Relaxed structures: BaPt3

A uniaxial stress strained BaPt3 along [11-20]. Positive strain is tensile. The atoms and the rest of the lattice relaxed, so that the only stress is the imposed one.

BaPt3 (R-3m), relaxed in BEEF-vdW (VASP):
{"group": "R-3m", "cell": {"a": 4.639, "c": 16.34}, "sites": [["Ba", "3a", 0, 0, 0], ["Pt", "3b", 0, 0, 0.5], ["Pt", "6c", 0, 0, 0.1852]]}

BaPt3 (R-3m), relaxed in HSE12 (our DFT code):
{"group": "R-3m", "cell": {"a": 4.576, "c": 16.225}, "sites": [["Ba", "3a", 0, 0, 0], ["Pt", "3b", 0, 0, 0.5], ["Pt", "6c", 0, 0, 0.1802]]}

BaPt3 (R-3m), -1.5% uniaxial strain along [11-20], relaxed in r2SCAN (our DFT code):
{"group": "C2/m", "cell": {"a": 7.969, "b": 4.507, "c": 6.01, "beta": 115.33}, "sites": [["Ba", "2a", 0, 0, 0], ["Pt", "2d", 0, 0.5, 0.5], ["Pt", "4i", 0.1828, 0, 0.5489]]}

BaPt3 (R-3m), -1.5% uniaxial strain along [11-20], relaxed in PBEsol (our DFT code):
{"group": "C2/m", "cell": {"a": 7.915, "b": 4.478, "c": 5.944, "beta": 115.35}, "sites": [["Ba", "2a", 0, 0, 0], ["Pt", "2d", 0, 0.5, 0.5], ["Pt", "4i", 0.1833, 0, 0.5504]]}

BaPt3 (R-3m), -1.5% uniaxial strain along [11-20], relaxed in BEEF-vdW (VASP):
{"group": "C2/m", "cell": {"a": 8.079, "b": 4.57, "c": 6.039, "beta": 115.54}, "sites": [["Ba", "2a", 0, 0, 0], ["Pt", "2d", 0, 0.5, 0.5], ["Pt", "4i", 0.1859, 0, 0.5581]]}

BaPt3 (R-3m), -1.5% uniaxial strain along [11-20], relaxed in HSE06 (our DFT code):
{"group": "C2/m", "cell": {"a": 7.961, "b": 4.51, "c": 6.001, "beta": 115.4}, "sites": [["Ba", "2a", 0, 0, 0], ["Pt", "2d", 0, 0.5, 0.5], ["Pt", "4i", 0.1809, 0, 0.543]]}

BaPt3 (R-3m), -3% uniaxial strain along [11-20], relaxed in r2SCAN (our DFT code):
{"group": "C2/m", "cell": {"a": 8.015, "b": 4.439, "c": 5.985, "beta": 114.77}, "sites": [["Ba", "2a", 0, 0, 0], ["Pt", "2d", 0, 0.5, 0.5], ["Pt", "4i", 0.184, 0, 0.5525]]}

BaPt3 (R-3m), -3% uniaxial strain along [11-20], relaxed in PBEsol (our DFT code):
{"group": "C2/m", "cell": {"a": 7.959, "b": 4.41, "c": 5.915, "beta": 114.78}, "sites": [["Ba", "2a", 0, 0, 0], ["Pt", "2d", 0, 0.5, 0.5], ["Pt", "4i", 0.1845, 0, 0.5544]]}

BaPt3 (R-3m), -3% uniaxial strain along [11-20], relaxed in BEEF-vdW (VASP):
{"group": "C2/m", "cell": {"a": 8.126, "b": 4.5, "c": 6.012, "beta": 114.97}, "sites": [["Ba", "2a", 0, 0, 0], ["Pt", "2d", 0, 0.5, 0.5], ["Pt", "4i", 0.187, 0, 0.5614]]}

BaPt3 (R-3m), -3% uniaxial strain along [11-20], relaxed in HSE06 (our DFT code):
{"group": "C2/m", "cell": {"a": 7.998, "b": 4.441, "c": 5.977, "beta": 114.86}, "sites": [["Ba", "2a", 0, 0, 0], ["Pt", "2d", 0, 0.5, 0.5], ["Pt", "4i", 0.182, 0, 0.5464]]}

BaPt3 (R-3m), -4.5% uniaxial strain along [11-20], relaxed in r2SCAN (our DFT code):
{"group": "C2/m", "cell": {"a": 8.063, "b": 4.37, "c": 5.963, "beta": 114.31}, "sites": [["Ba", "2a", 0, 0, 0], ["Pt", "2d", 0, 0.5, 0.5], ["Pt", "4i", 0.1858, 0, 0.5574]]}

BaPt3 (R-3m), -4.5% uniaxial strain along [11-20], relaxed in PBEsol (our DFT code):
{"group": "C2/m", "cell": {"a": 8.004, "b": 4.341, "c": 5.892, "beta": 114.32}, "sites": [["Ba", "2a", 0, 0, 0], ["Pt", "2d", 0, 0.5, 0.5], ["Pt", "4i", 0.1865, 0, 0.5598]]}

BaPt3 (R-3m), -4.5% uniaxial strain along [11-20], relaxed in BEEF-vdW (VASP):
{"group": "C2/m", "cell": {"a": 8.175, "b": 4.431, "c": 5.989, "beta": 114.49}, "sites": [["Ba", "2a", 0, 0, 0], ["Pt", "2d", 0, 0.5, 0.5], ["Pt", "4i", 0.1888, 0, 0.5661]]}

BaPt3 (R-3m), -4.5% uniaxial strain along [11-20], relaxed in r2SCAN+SOC (our DFT code):
{"group": "C2/m", "cell": {"a": 8.046, "b": 4.361, "c": 5.984, "beta": 114.26}, "sites": [["Ba", "2a", 0, 0, 0], ["Pt", "2d", 0, 0.5, 0.5], ["Pt", "4i", 0.1859, 0, 0.5573]]}

BaPt3 (R-3m), -4.5% uniaxial strain along [11-20], relaxed in HSE06 (our DFT code):
{"group": "C2/m", "cell": {"a": 8.04, "b": 4.373, "c": 5.955, "beta": 114.41}, "sites": [["Ba", "2a", 0, 0, 0], ["Pt", "2d", 0, 0.5, 0.5], ["Pt", "4i", 0.1837, 0, 0.5513]]}

BaPt3 (R-3m), -4.5% uniaxial strain along [11-20], relaxed in HSE12 (our DFT code):
{"group": "C2/m", "cell": {"a": 8.032, "b": 4.37, "c": 5.943, "beta": 114.35}, "sites": [["Ba", "2a", 0, 0, 0], ["Pt", "2d", 0, 0.5, 0.5], ["Pt", "4i", 0.1838, 0, 0.5512]]}

BaPt3 (R-3m), -4.5% uniaxial strain along [11-20], other dimensions held, relaxed in r2SCAN (our DFT code):
{"group": "C2/m", "cell": {"a": 7.926, "b": 4.37, "c": 6.038, "beta": 115.95}, "sites": [["Ba", "2a", 0, 0, 0], ["Pt", "2d", 0, 0.5, 0.5], ["Pt", "4i", 0.1882, 0, 0.5623]]}

BaPt3 (R-3m), -4.5% uniaxial strain along [11-20], other dimensions held, relaxed in PBEsol (our DFT code):
{"group": "C2/m", "cell": {"a": 7.874, "b": 4.341, "c": 5.978, "beta": 116.04}, "sites": [["Ba", "2a", 0, 0, 0], ["Pt", "2d", 0, 0.5, 0.5], ["Pt", "4i", 0.1891, 0, 0.5648]]}

BaPt3 (R-3m), -4.5% uniaxial strain along [11-20], other dimensions held, relaxed in BEEF-vdW (VASP):
{"group": "C2/m", "cell": {"a": 8.036, "b": 4.431, "c": 6.069, "beta": 116.19}, "sites": [["Ba", "2a", 0, 0, 0], ["Pt", "2d", 0, 0.5, 0.5], ["Pt", "4i", 0.1911, 0, 0.5702]]}

BaPt3 (R-3m), -4.5% uniaxial strain along [11-20], other dimensions held, relaxed in HSE06 (our DFT code):
{"group": "C2/m", "cell": {"a": 7.931, "b": 4.373, "c": 6.029, "beta": 116.01}, "sites": [["Ba", "2a", 0, 0, 0], ["Pt", "2d", 0, 0.5, 0.5], ["Pt", "4i", 0.1855, 0, 0.555]]}
